Relaxed structures from a DFT study of interstitial Cr in SiO2 (P3221)

They can include metastable forms and reference structures, such as a clean host or a free molecule. Learned potentials proposed many of the starting structures, and made any amorphous part.

A periodic cell (CrO48Si24, charge +4, atomic moments summing to 1.8 μB), relaxed in r2SCAN:
73
Lattice="-4.9196 -8.521 0 -9.8392 0 0 0 0 -10.8317" pbc="T T T"
Si -8.596 -6.177 -10.829
O -11.954 -6.131 -10.283
Cr -5.155 -8.368 -10.225
O -7.089 -5.962 -10.221
O -2.519 -2.577 -10.197
O -4.901 -1.723 -10.107
O -7.293 -2.757 -9.795
O -9.51 -6.718 -9.631
O -4.695 -6.638 -9.628
O -9.508 -1.289 -9.621
Si -3.75 -2.278 -9.141
Si -11.001 -6.601 -9.029
Si -6.221 -6.238 -8.906
Si -8.464 -2.374 -8.787
O -11.529 -8.016 -8.472
O -6.451 -7.832 -8.509
O -9.281 -3.677 -8.399
O -4.124 -3.666 -8.428
O -3.325 -1.153 -8.09
O -11.111 -5.478 -7.89
O -6.134 -5.151 -7.778
O -8.08 -1.437 -7.557
Si -2.523 -0.021 -7.3
Si -10.191 -4.343 -7.209
Si -4.991 -4.136 -7.135
Si -7.355 -0.043 -7.137
O -13.371 -7.477 -6.663
O -8.389 -7.388 -6.712
O -11.11 -3.181 -6.586
O -5.637 -2.867 -6.407
O -9.23 -4.983 -6.089
O -4.116 -4.959 -6.094
O -1.584 -0.62 -6.149
O -6.325 -0.377 -5.939
Si -13.455 -6.362 -5.487
Si -8.616 -6.336 -5.472
Si -10.945 -2.018 -5.483
Si -5.864 -1.761 -5.249
O -9.437 -1.879 -4.955
O -7.153 -6 -4.86
O -12.013 -6.117 -4.83
O -4.663 -6.864 -4.352
O -4.491 -1.458 -4.407
O -9.577 -6.921 -4.284
O -2.039 -2.419 -4.206
O -6.942 -2.285 -4.178
Si -6.114 -6.529 -3.77
Si -8.481 -2.246 -3.716
Si -11.024 -6.539 -3.642
Si -3.472 -2.326 -3.548
O -6.722 -7.923 -3.12
O -8.845 -3.675 -3.062
O -4.084 -3.687 -2.996
O -11.724 -7.717 -2.752
O -10.865 -5.326 -2.589
O -8.683 -1.091 -2.566
O -5.994 -5.5 -2.519
Si -9.869 -4.243 -1.973
O -3.1 -1.469 -2
Si -5.111 -4.313 -1.908
Si -7.498 -8.355 -1.833
Si -7.714 -0.085 -1.8
O -10.772 -2.989 -1.441
O -6.005 -3.185 -1.216
O -8.498 -7.37 -1.129
O -13.726 -7.663 -0.795
O -4.105 -4.925 -0.764
Si -1.992 -2.096 -0.763
O -9.086 -4.832 -0.69
O -6.843 -0.762 -0.651
O -1.511 -0.452 -0.62
Si -3.576 -6.192 -0.009
Si -6.258 -2.122 -0.03

A periodic cell (CrO48Si24, charge +4, atomic moments summing to 3.6 μB), relaxed in r2SCAN:
73
Lattice="-4.9196 -8.521 0 -9.8392 0 0 0 0 -10.8317" pbc="T T T"
O -11.957 -6.037 -10.245
O -9.635 -1.937 -10.188
O -4.567 -1.766 -10.183
O -7.106 -5.729 -10.097
Cr -0.024 -0.002 -9.944
O -2.22 -2.813 -9.835
O -9.469 -6.72 -9.698
O -4.698 -6.589 -9.686
O -7.047 -2.488 -9.674
Si -10.91 -6.435 -9.059
Si -3.588 -2.384 -9.07
Si -8.468 -2.282 -9.023
Si -6.166 -6.256 -8.936
O -6.449 -7.877 -8.582
O -4.213 -3.709 -8.41
O -8.611 -0.717 -8.394
O -11.391 -7.793 -8.341
O -8.896 -3.458 -8.073
O -10.886 -5.214 -8.014
O -3.277 -1.255 -7.967
O -6.07 -5.355 -7.647
Si -12.522 -8.325 -7.345
Si -2.496 -0.02 -7.33
Si -9.987 -4.225 -7.126
Si -5.09 -4.152 -7.127
O -8.41 -7.408 -6.768
O -13.471 -7.153 -6.793
O -5.966 -2.934 -6.577
O -10.934 -3.087 -6.498
O -1.479 -0.507 -6.19
O -6.961 -0.634 -6.143
O -9.185 -5.023 -5.989
O -4.152 -4.714 -5.956
Si -8.669 -6.453 -5.466
Si -3.676 -6.176 -5.489
Si -1.163 -1.894 -5.415
Si -6.177 -1.849 -5.407
O -12.059 -6.051 -4.822
O -7.268 -6.288 -4.699
O -9.58 -1.708 -4.686
O -4.766 -1.454 -4.696
O -9.743 -7.09 -4.412
O -4.695 -6.805 -4.407
O -2.301 -2.263 -4.348
O -7.104 -2.428 -4.222
Si -11.122 -6.657 -3.659
Si -6.104 -6.619 -3.648
Si -8.576 -2.331 -3.585
Si -3.721 -2.087 -3.611
O -9.049 -3.795 -3.125
O -4.24 -3.513 -3.082
O -6.386 -8.002 -2.852
O -11.915 -7.861 -2.918
O -6.037 -5.406 -2.589
O -10.855 -5.58 -2.498
O -8.566 -1.361 -2.273
O -3.472 -1.124 -2.309
Si -5.066 -4.295 -1.952
Si -9.981 -4.361 -1.949
Si -7.416 -8.506 -1.73
Si -7.62 -0.188 -1.72
O -10.962 -3.162 -1.422
O -8.224 -7.288 -1.092
O -5.94 -3.288 -1.061
O -3.995 -5.083 -0.998
O -13.546 -7.811 -0.661
O -9.104 -4.808 -0.667
O -6.479 -0.718 -0.736
O -1.532 -0.646 -0.475
Si -11.089 -2.27 -0.131
Si -13.39 -6.243 -0.04
Si -8.496 -6.136 -0.002
Si -5.992 -2.073 -0.015

A periodic cell (CrO48Si24, charge +2, atomic moments summing to 3.5 μB), relaxed in r2SCAN:
73
Lattice="-4.9196 -8.521 0 -9.8392 0 0 0 0 -10.8317" pbc="T T T"
Si -8.482 -6.229 -10.817
Si -6.003 -2.051 -10.829
O -11.905 -5.944 -10.206
O -9.517 -1.986 -10.196
O -4.549 -1.795 -10.197
O -7.061 -5.839 -10.138
Cr -9.528 -0.002 -9.921
O -2.142 -2.695 -9.705
O -9.469 -6.733 -9.643
O -4.595 -6.54 -9.64
O -6.986 -2.584 -9.639
Si -10.923 -6.473 -9.013
Si -8.427 -2.412 -8.99
Si -3.562 -2.302 -9.024
Si -6.105 -6.3 -8.949
O -6.438 -7.823 -8.453
O -11.508 -7.856 -8.418
O -4.133 -3.627 -8.322
O -8.906 -3.691 -8.201
O -8.53 -0.984 -8.147
O -3.364 -1.12 -7.953
O -10.895 -5.364 -7.849
O -6.038 -5.295 -7.73
Si -7.414 -8.479 -7.272
Si -12.481 -8.449 -7.274
Si -9.967 -4.281 -7.103
Si -5.043 -4.176 -7.104
O -13.46 -7.314 -6.689
O -8.377 -7.336 -6.679
O -10.871 -3.07 -6.564
O -5.961 -3.015 -6.496
O -6.736 -0.606 -6.086
O -1.546 -0.542 -6.112
O -4.118 -4.834 -5.968
O -9.118 -4.946 -5.913
Si -8.537 -6.358 -5.388
Si -13.455 -6.269 -5.433
Si -10.948 -1.933 -5.413
Si -6.076 -1.887 -5.348
O -11.96 -6.131 -4.852
O -7.096 -6.137 -4.711
O -9.497 -1.715 -4.747
O -4.626 -1.543 -4.726
O -9.552 -6.99 -4.288
O -4.582 -6.811 -4.262
O -2.171 -2.395 -4.297
O -7.036 -2.392 -4.156
Si -10.998 -6.637 -3.662
Si -6.033 -6.594 -3.594
Si -8.531 -2.256 -3.574
Si -3.613 -2.173 -3.623
O -4.192 -3.585 -3.097
O -9.026 -3.692 -3.037
O -6.463 -7.985 -2.891
O -11.659 -7.916 -2.92
O -10.876 -5.507 -2.518
O -5.956 -5.451 -2.45
O -8.54 -1.211 -2.318
O -3.458 -1.191 -2.334
Si -9.958 -4.349 -1.906
Si -5.048 -4.243 -1.908
Si -7.563 -0.075 -1.733
Si -2.496 -0.05 -1.737
O -10.951 -3.227 -1.282
O -5.974 -3.154 -1.167
O -8.29 -7.409 -1.059
O -13.453 -7.543 -0.858
O -3.996 -4.836 -0.803
O -9.053 -4.902 -0.687
O -6.591 -0.668 -0.588
O -1.524 -0.705 -0.552
Si -11.024 -2.228 -0.059
Si -13.349 -6.114 -0.015

A periodic cell (CrO48Si24, atomic moments summing to 3.4 μB), relaxed in r2SCAN:
73
Lattice="-4.9196 -8.521 0 -9.8392 0 0 0 0 -10.8317" pbc="T T T"
Si -8.532 -6.22 -10.819
Si -11.034 -2.085 -10.818
Cr -13.399 -8.502 -10.213
O -12.045 -5.754 -10.236
O -4.765 -1.797 -10.174
O -7.108 -5.987 -10.106
O -9.584 -1.954 -10.052
O -4.631 -6.825 -9.863
O -9.62 -6.64 -9.699
O -7.113 -2.839 -9.715
O -2.264 -2.533 -9.715
Si -6.027 -6.534 -9.053
Si -11.093 -6.39 -9.099
Si -8.498 -2.534 -8.963
Si -3.701 -2.247 -9.042
O -11.673 -7.831 -8.569
O -6.494 -7.947 -8.414
O -4.147 -3.584 -8.281
O -9.029 -3.832 -8.218
O -8.313 -1.259 -7.963
O -3.574 -1.059 -7.956
O -5.852 -5.484 -7.845
O -11.042 -5.424 -7.802
Si -7.517 -8.498 -7.276
Si -7.419 -0.071 -7.289
Si -10.09 -4.333 -7.094
Si -4.971 -4.338 -7.127
O -8.419 -7.293 -6.698
O -10.948 -3.082 -6.564
O -13.318 -7.566 -6.546
O -5.944 -3.296 -6.359
O -6.308 -0.687 -6.312
O -3.938 -5.007 -6.077
O -1.751 -0.614 -6.058
O -9.268 -4.966 -5.869
Si -13.401 -6.424 -5.389
Si -8.578 -6.349 -5.393
Si -5.951 -1.985 -5.401
Si -1.143 -1.954 -5.397
O -4.494 -1.768 -4.753
O -9.503 -1.666 -4.839
O -11.982 -6.345 -4.65
O -7.142 -6.029 -4.75
O -4.72 -6.853 -4.373
O -9.501 -7.057 -4.278
O -2.061 -2.473 -4.174
O -7.032 -2.144 -4.229
Si -6.098 -6.535 -3.623
Si -8.498 -1.926 -3.588
Si -10.872 -6.648 -3.507
Si -3.537 -2.278 -3.549
O -4.07 -3.674 -2.952
O -6.607 -7.901 -2.931
O -8.899 -3.295 -2.833
O -10.632 -5.277 -2.695
O -8.562 -0.67 -2.585
O -11.215 -7.884 -2.533
O -6.005 -5.383 -2.498
O -3.486 -1.197 -2.346
O -13.238 -6.547 -1.891
Si -9.851 -4.158 -1.87
Si -5.09 -4.237 -1.824
Si -12.611 -8.127 -1.665
Si -2.568 -0.018 -1.745
O -6.054 -3.032 -1.336
O -10.922 -3.17 -1.161
O -8.418 -7.41 -1.07
O -8.957 -4.841 -0.703
O -1.578 -0.64 -0.604
O -4.345 -4.739 -0.482
O -6.98 -0.772 -0.475
Si -13.397 -6.18 -0.271
Si -6.194 -2.114 -0.031

A periodic cell (CrO48Si24, charge -2), relaxed in r2SCAN:
73
Lattice="-4.9196 -8.521 0 -9.8392 0 0 0 0 -10.8317" pbc="T T T"
Si -10.876 -2.041 -10.81
Si -8.335 -6.239 -10.711
Si -5.894 -2.016 -10.728
O -11.733 -6.078 -10.457
O -6.818 -6.181 -10.206
O -9.423 -1.702 -10.207
O -4.422 -2.101 -10.064
O -4.344 -7.015 -9.849
O -1.922 -2.531 -9.55
O -6.977 -2.359 -9.556
O -9.335 -6.547 -9.48
Si -5.708 -6.616 -9.098
Si -10.912 -6.363 -9.097
Si -8.452 -2.098 -8.974
Si -3.373 -2.302 -8.882
O -11.389 -7.707 -8.344
O -6.328 -7.841 -8.227
O -8.991 -3.429 -8.217
O -5.566 -5.383 -8.073
O -11.014 -5.125 -8.063
O -3.723 -3.573 -7.991
O -3.383 -0.986 -7.945
O -8.444 -0.889 -7.904
Si -12.316 -8.387 -7.207
Si -7.423 -8.399 -7.175
Si -10.076 -4.122 -7.226
Si -4.816 -4.346 -7.091
O -8.427 -7.288 -6.588
O -5.923 -3.274 -6.563
O -11.005 -2.989 -6.554
O -13.103 -7.258 -6.407
O -6.435 -0.738 -6.253
O -9.33 -4.92 -6.045
O -1.727 -0.544 -5.922
O -4.098 -4.99 -5.846
Si -6.041 -2.083 -5.481
Si -8.86 -6.311 -5.356
Si -1.209 -1.947 -5.321
Si -13.411 -6.38 -5.036
O -4.624 -1.807 -4.755
O -9.571 -1.781 -4.718
O -7.541 -5.955 -4.515
O -10.009 -6.982 -4.447
O -5.044 -6.754 -4.402
O -7.111 -2.519 -4.358
O -12.191 -5.582 -4.242
O -2.187 -2.446 -4.139
O -12.701 -7.836 -3.981
Si -8.517 -2.302 -3.601
Si -6.356 -6.493 -3.549
Si -3.682 -2.305 -3.542
Si -11.298 -6.712 -3.388
O -9.008 -3.711 -2.98
O -6.901 -7.895 -2.941
O -4.236 -3.678 -2.94
O -6.185 -5.351 -2.417
O -8.417 -1.259 -2.388
Si -13.01 -8.15 -2.319
O -3.68 -1.217 -2.337
O -10.573 -5.647 -2.195
O -4.536 -7.459 -1.663
Si -9.782 -4.343 -1.715
Si -5.107 -4.348 -1.745
Si -2.734 -0.07 -1.712
Cr -11.296 -7.412 -1.157
O -10.755 -3.212 -1.081
O -5.965 -3.199 -1
O -8.54 -7.465 -0.935
O -4.098 -5.075 -0.73
O -8.733 -4.829 -0.564
O -1.73 -0.746 -0.64
Si -13.408 -6.645 -0.48
O -6.058 -0.563 -0.493

A periodic cell (CrO48Si24, charge -2, atomic moments summing to 1.8 μB), relaxed in r2SCAN:
73
Lattice="-4.9196 -8.521 0 -9.8392 0 0 0 0 -10.8317" pbc="T T T"
Si -10.904 -1.964 -10.777
Si -6.16 -2.261 -10.744
O -12.023 -5.602 -10.278
O -7.038 -6.058 -10.187
O -4.652 -2.03 -10.179
O -9.499 -1.602 -10.042
Cr -8.124 -0.003 -9.929
O -4.582 -6.93 -9.821
O -9.586 -6.492 -9.696
O -2.11 -2.488 -9.666
O -7.085 -2.916 -9.582
Si -5.985 -6.572 -9.081
Si -11.089 -6.255 -9.122
Si -3.578 -2.325 -9.023
Si -8.407 -2.213 -8.798
O -11.669 -7.68 -8.645
O -9.253 -3.651 -8.524
O -6.542 -7.921 -8.379
O -3.948 -3.654 -8.206
O -3.566 -1.085 -7.982
O -5.817 -5.46 -7.929
O -11.05 -5.32 -7.805
Si -7.614 -0.289 -7.534
Si -7.576 -8.491 -7.267
Si -10.049 -4.181 -7.236
O -8.434 -1.777 -7.177
Si -4.916 -4.376 -7.139
O -8.509 -7.311 -6.695
O -13.329 -7.671 -6.606
O -6.262 -0.673 -6.576
O -10.937 -3.051 -6.494
O -5.875 -3.312 -6.407
O -3.985 -5.123 -6.058
O -9.123 -4.858 -6.079
O -1.836 -0.596 -6.03
Si -6.038 -1.919 -5.579
Si -8.619 -6.26 -5.463
Si -13.443 -6.58 -5.441
Si -1.225 -1.928 -5.347
O -7.161 -6.04 -4.812
O -4.647 -1.706 -4.747
O -12.089 -6.424 -4.588
O -9.714 -1.527 -4.596
O -4.792 -6.993 -4.43
O -7.17 -2.088 -4.442
O -9.572 -6.84 -4.294
O -2.237 -2.503 -4.219
Si -6.145 -6.6 -3.68
Si -3.696 -2.275 -3.572
Si -8.524 -1.94 -3.587
Si -10.955 -6.609 -3.455
O -6.737 -7.933 -2.985
O -8.896 -3.4 -2.975
O -4.194 -3.672 -2.943
O -10.777 -5.217 -2.629
O -11.188 -7.85 -2.456
O -6.029 -5.462 -2.545
O -3.593 -1.208 -2.353
O -8.412 -0.853 -2.419
Si -9.825 -4.15 -1.893
O -13.362 -6.746 -1.85
Si -5.136 -4.342 -1.796
Si -2.658 -0.04 -1.762
Si -12.536 -8.233 -1.494
O -6.13 -3.194 -1.233
O -8.489 -7.441 -1.056
O -10.731 -3.071 -1.103
O -8.855 -4.869 -0.825
O -1.642 -0.621 -0.639
O -4.356 -4.878 -0.501
O -6.743 -0.836 -0.382
Si -13.339 -6.311 -0.231
Si -8.501 -6.205 -0.012

A periodic cell (CrO48Si24, charge -2, atomic moments summing to 3.3 μB), relaxed in r2SCAN:
73
Lattice="-4.9196 -8.521 0 -9.8392 0 0 0 0 -10.8317" pbc="T T T"
Si -6.209 -2.197 -10.782
Si -10.951 -2.041 -10.752
O -7.062 -6.029 -10.2
O -12.03 -5.691 -10.23
O -4.721 -1.939 -10.18
Cr -13.105 -8.473 -10.051
O -9.577 -1.768 -9.961
O -4.587 -6.86 -9.875
O -9.599 -6.532 -9.674
O -2.216 -2.545 -9.696
O -7.132 -2.846 -9.624
Si -5.994 -6.545 -9.11
Si -11.089 -6.319 -9.049
Si -3.654 -2.288 -9.03
Si -8.445 -2.253 -8.74
O -11.608 -7.715 -8.478
O -9.178 -3.748 -8.467
O -6.51 -7.917 -8.421
O -4.053 -3.595 -8.195
O -3.563 -1.044 -8.003
O -5.856 -5.449 -7.939
O -11.06 -5.315 -7.784
Si -7.582 -0.364 -7.499
Si -7.542 -8.474 -7.297
Si -10.037 -4.211 -7.199
Si -4.948 -4.39 -7.123
O -8.401 -1.865 -7.111
O -8.447 -7.275 -6.72
O -13.383 -7.769 -6.597
O -10.93 -3.052 -6.51
O -6.252 -0.728 -6.516
O -5.883 -3.381 -6.292
O -3.966 -5.183 -6.125
O -1.807 -0.59 -6.061
O -9.144 -4.869 -6.006
Si -13.437 -6.627 -5.477
Si -8.576 -6.269 -5.457
Si -6.025 -1.956 -5.513
Si -1.204 -1.922 -5.371
O -7.126 -6.041 -4.793
O -12.044 -6.466 -4.681
O -4.615 -1.696 -4.735
O -9.689 -1.528 -4.625
O -4.756 -6.976 -4.404
O -9.52 -6.893 -4.306
O -7.134 -2.087 -4.348
O -2.204 -2.488 -4.227
Si -6.114 -6.593 -3.655
Si -3.657 -2.264 -3.572
Si -8.528 -1.898 -3.573
Si -10.921 -6.6 -3.533
O -4.186 -3.661 -2.97
O -6.697 -7.923 -2.944
O -8.896 -3.327 -2.901
O -10.759 -5.186 -2.747
O -11.167 -7.822 -2.511
O -6.008 -5.451 -2.519
O -8.465 -0.725 -2.479
O -3.548 -1.222 -2.338
O -13.284 -6.603 -1.915
Si -9.855 -4.152 -1.908
Si -5.132 -4.291 -1.811
Si -2.619 -0.055 -1.731
Si -12.532 -8.133 -1.59
O -6.132 -3.146 -1.258
O -10.812 -3.127 -1.108
O -8.479 -7.483 -1.021
O -8.923 -4.921 -0.844
O -1.609 -0.654 -0.613
O -4.322 -4.786 -0.509
O -6.816 -0.791 -0.463
Si -13.344 -6.227 -0.284
Si -8.532 -6.228 -0.001

A periodic cell (CrO48Si24, charge -4, atomic moments summing to 1.6 μB), relaxed in r2SCAN:
73
Lattice="-4.9196 -8.521 0 -9.8392 0 0 0 0 -10.8317" pbc="T T T"
Si -8.776 -6.246 -10.813
Si -10.581 -1.609 -10.769
Si -6.037 -2.042 -10.75
O -11.678 -6.233 -10.634
Si -13.347 -6.333 -10.519
O -7.239 -6.089 -10.378
O -4.556 -1.623 -10.214
O -9.434 -2.574 -9.942
O -1.981 -1.965 -9.681
O -9.592 -6.577 -9.476
O -6.82 -2.681 -9.46
Si -6.088 -6.815 -9.42
Si -3.453 -2.031 -9.091
Si -11.217 -6.249 -9.044
O -13.119 -5.92 -8.884
Si -8.301 -2.414 -8.864
O -3.784 -3.494 -8.565
O -5.693 -5.491 -8.488
O -6.869 -7.641 -8.203
O -10.875 -4.89 -8.186
O -8.335 -0.929 -8.191
O -11.34 -7.578 -8.06
Si -4.49 -4.705 -7.766
O -3.604 -1.064 -7.78
O -8.61 -3.493 -7.676
Si -7.314 -0.103 -7.252
Si -7.669 -8.412 -7.081
Si -10 -4.114 -7.121
O -5.525 -3.711 -6.738
O -3.7 -5.326 -6.473
O -10.951 -2.941 -6.536
O -6.339 -1.171 -6.545
O -8.666 -7.468 -6.225
O -13.13 -7.908 -6.111
O -1.719 -0.506 -5.974
O -9.61 -5.049 -5.871
Si -5.93 -2.53 -5.767
Si -13.516 -6.509 -5.405
Si -1.167 -1.873 -5.33
Si -8.883 -6.284 -5.149
O -7.175 -2.873 -4.767
O -4.675 -2.08 -4.826
O -5.11 -6.678 -4.696
O -9.535 -1.709 -4.71
O -7.476 -5.767 -4.566
O -12.379 -6.109 -4.36
O -2.174 -2.391 -4.172
O -9.883 -6.809 -3.993
Si -8.355 -2.353 -3.774
Si -6.303 -6.453 -3.643
Si -3.683 -2.32 -3.588
Si -11.273 -6.406 -3.225
O -7.1 -7.758 -3.137
O -8.986 -3.635 -3.011
O -4.044 -3.705 -2.856
O -7.793 -1.326 -2.723
O -5.941 -5.413 -2.458
O -11.092 -4.997 -2.476
O -3.837 -1.114 -2.53
O -14.33 -7.914 -2.257
O -11.717 -7.567 -2.271
Si -7.879 -8.433 -1.878
Si -10.004 -4.024 -1.795
Si -4.971 -4.361 -1.69
Si -7.949 -0.06 -1.596
O -8.878 -7.384 -1.157
O -10.745 -2.74 -1.2
O -5.897 -3.215 -1.04
O -1.879 -0.426 -0.846
O -9.166 -4.855 -0.706
O -4.036 -4.979 -0.553
Cr -4.964 -7.948 -0.453
O -6.811 -0.795 -0.489

A periodic cell (CrO48Si24, charge -3, atomic moments summing to 1 μB), relaxed in r2SCAN:
73
Lattice="-4.9196 -8.521 0 -9.8392 0 0 0 0 -10.8317" pbc="T T T"
Si -10.886 -2.028 -10.828
Si -5.966 -1.879 -10.709
Si -8.314 -6.255 -10.606
O -11.337 -6.168 -10.427
O -6.775 -6.08 -10.19
O -9.418 -1.76 -10.232
O -4.466 -1.885 -10.065
O -4.385 -7.025 -9.942
O -6.973 -2.501 -9.558
O -1.981 -2.439 -9.574
O -9.101 -6.658 -9.251
Si -5.693 -6.62 -9.105
Si -10.733 -6.512 -9.029
Si -8.447 -2.17 -9.007
Si -3.434 -2.223 -8.899
O -6.322 -7.899 -8.316
O -11.242 -7.84 -8.253
O -9.038 -3.466 -8.232
O -3.858 -3.537 -8.116
O -5.531 -5.481 -7.98
O -10.968 -5.263 -8.008
O -8.41 -0.942 -7.969
O -3.373 -1.003 -7.834
Si -12.309 -8.459 -7.209
Si -7.331 -8.418 -7.163
Si -10.098 -4.178 -7.229
Si -4.754 -4.388 -7.077
O -11.082 -3.072 -6.581
O -13.175 -7.314 -6.534
O -8.233 -7.259 -6.516
O -5.884 -3.382 -6.442
O -6.52 -0.841 -6.191
O -3.845 -5.003 -5.951
O -9.296 -4.912 -6.049
O -1.567 -0.581 -5.958
Si -6.038 -2.147 -5.409
Si -1.17 -2.023 -5.352
Si -8.777 -6.271 -5.348
Si -13.447 -6.501 -5.091
O -9.513 -2.044 -4.792
O -4.602 -1.794 -4.751
O -9.883 -7.025 -4.464
O -5.169 -6.388 -4.528
O -7.586 -5.785 -4.418
O -12.113 -5.84 -4.349
O -13.264 -7.982 -4.168
O -7.047 -2.537 -4.215
O -2.165 -2.42 -4.143
Si -6.367 -6.342 -3.507
Si -8.509 -2.334 -3.549
Si -3.654 -2.265 -3.533
Si -11.128 -6.74 -3.374
O -6.953 -7.783 -3
O -4.188 -3.64 -2.907
O -8.922 -3.721 -2.839
Si -13.165 -8.106 -2.522
O -6.244 -5.203 -2.367
O -8.597 -1.233 -2.399
O -3.64 -1.155 -2.353
O -10.568 -5.586 -2.253
O -4.711 -7.352 -1.842
Si -5.144 -4.222 -1.718
Si -2.688 -0.001 -1.737
Si -9.781 -4.349 -1.635
Cr -11.518 -7.29 -1.206
O -10.81 -3.238 -1.058
O -5.946 -2.998 -1.059
O -8.463 -7.447 -0.876
O -4.234 -5.003 -0.654
O -1.653 -0.719 -0.716
Si -13.6 -6.621 -0.648
O -8.806 -4.863 -0.439
O -6.33 -0.44 -0.327

A periodic cell (CrO48Si24, charge -3, atomic moments summing to 2.4 μB), relaxed in r2SCAN:
73
Lattice="-4.9196 -8.521 0 -9.8392 0 0 0 0 -10.8317" pbc="T T T"
Si -8.317 -6.317 -10.598
O -11.164 -6.222 -10.618
Si -5.912 -1.996 -10.625
O -6.781 -6.13 -10.173
O -9.328 -1.776 -10.205
O -4.378 -2.01 -10.084
O -4.376 -6.912 -9.836
O -1.89 -2.493 -9.599
O -6.919 -2.611 -9.478
O -9.092 -6.656 -9.219
Si -10.732 -6.466 -9.131
Si -5.723 -6.553 -9.023
Si -8.39 -2.204 -8.953
Si -3.335 -2.274 -8.905
O -11.328 -7.714 -8.306
O -6.278 -7.833 -8.192
O -11.034 -5.141 -8.241
O -9.01 -3.466 -8.158
O -3.79 -3.554 -8.082
O -5.621 -5.352 -7.961
O -8.344 -0.953 -7.948
O -3.279 -1.02 -7.881
Si -10.152 -4.218 -7.289
Si -12.306 -8.387 -7.221
Si -7.284 -8.468 -7.098
Si -4.769 -4.317 -7.051
O -11.126 -3.141 -6.584
O -13.224 -7.31 -6.512
O -8.251 -7.407 -6.387
O -5.845 -3.255 -6.41
O -9.458 -5.118 -6.166
O -6.409 -0.69 -6.232
O -3.886 -4.988 -5.939
O -1.495 -0.666 -5.933
Si -5.954 -1.982 -5.415
Si -8.938 -6.387 -5.327
Si -10.979 -2.126 -5.338
Si -13.584 -6.496 -5.086
O -9.471 -2.278 -4.816
O -4.498 -1.695 -4.764
O -5.366 -6.339 -4.664
O -10.082 -7.116 -4.473
O -7.818 -5.785 -4.348
O -13.544 -7.963 -4.165
O -12.316 -5.851 -4.241
O -6.967 -2.248 -4.188
O -2.122 -2.481 -4.106
Si -6.51 -6.316 -3.573
Si -8.451 -2.292 -3.547
Si -3.616 -2.262 -3.535
Si -11.159 -6.546 -3.295
O -6.959 -7.787 -3.005
O -4.258 -3.611 -2.962
O -10.375 -5.192 -2.761
O -8.487 -3.62 -2.662
Si -13.369 -8.138 -2.555
O -8.899 -1.211 -2.451
O -6.247 -5.227 -2.412
O -3.588 -1.198 -2.316
Si -5.168 -4.227 -1.763
O -4.79 -7.344 -1.723
Si -9.605 -4.286 -1.717
Si -2.63 -0.036 -1.72
Cr -11.612 -7.53 -1.178
O -10.668 -3.228 -1.097
O -5.966 -3.036 -1.037
O -8.44 -7.527 -0.846
O -4.211 -4.984 -0.71
O -1.579 -0.744 -0.708
Si -3.829 -6.604 -0.571
O -8.789 -4.959 -0.489
O -6.289 -0.526 -0.134
Si -10.784 -2.052 -0.009

A periodic cell (CrO48Si24, charge -1, atomic moments summing to 2.5 μB), relaxed in r2SCAN:
73
Lattice="-4.9196 -8.521 0 -9.8392 0 0 0 0 -10.8317" pbc="T T T"
Si -8.379 -6.193 -10.78
Si -6.221 -2.178 -10.802
Si -1.159 -1.975 -10.771
Cr -13.403 -8.235 -10.478
O -11.668 -5.644 -10.44
O -4.769 -1.846 -10.162
O -6.914 -6.044 -10.137
O -9.567 -1.711 -10.01
O -2.24 -2.446 -9.676
O -9.426 -6.634 -9.614
O -7.155 -2.789 -9.612
O -4.623 -7.18 -9.298
Si -10.96 -6.369 -9.176
Si -3.714 -2.315 -9.023
Si -6.045 -6.663 -8.898
Si -8.542 -2.377 -8.912
O -11.64 -7.788 -8.682
O -4.133 -3.741 -8.406
O -6.891 -7.927 -8.336
O -9.177 -3.664 -8.224
O -11.04 -5.433 -7.86
O -8.302 -1.179 -7.866
O -3.718 -1.227 -7.823
O -5.974 -5.51 -7.739
Si -12.312 -8.467 -7.346
Si -5 -4.356 -7.183
Si -2.825 -0.052 -7.154
Si -10.158 -4.317 -7.111
O -13.235 -7.434 -6.556
O -8.663 -7.441 -6.484
O -11.145 -3.182 -6.537
O -5.883 -3.166 -6.534
O -6.286 -0.564 -6.346
O -3.993 -4.928 -6.051
O -1.839 -0.672 -6.025
O -9.27 -4.951 -5.936
Si -5.946 -1.91 -5.515
Si -13.4 -6.338 -5.378
Si -1.26 -2.036 -5.393
Si -8.719 -6.339 -5.293
O -9.578 -1.854 -4.92
O -4.533 -1.69 -4.769
O -7.224 -6.039 -4.736
O -12.012 -6.201 -4.601
O -4.76 -6.842 -4.427
O -7.065 -2.246 -4.414
O -9.638 -6.88 -4.127
O -2.146 -2.495 -4.125
Si -6.144 -6.577 -3.665
Si -8.503 -2.031 -3.724
Si -3.632 -2.243 -3.545
Si -11.073 -6.595 -3.294
O -6.654 -7.959 -2.998
O -4.229 -3.632 -3.002
O -8.813 -3.328 -2.816
O -8.543 -0.696 -2.842
O -11.113 -8.121 -2.64
O -5.968 -5.501 -2.47
O -10.571 -5.253 -2.502
O -3.55 -1.192 -2.318
O -12.676 -6.469 -2.183
Si -7.533 -8.519 -1.766
Si -12.551 -8.302 -1.82
Si -5.088 -4.321 -1.815
Si -9.741 -4.132 -1.766
O -6.083 -3.229 -1.172
O -8.396 -7.339 -1.093
O -10.767 -3.082 -1.071
O -8.806 -4.777 -0.605
O -4.121 -4.837 -0.631
O -1.626 -0.594 -0.619
Si -12.97 -6.152 -0.54
O -6.997 -0.88 -0.526
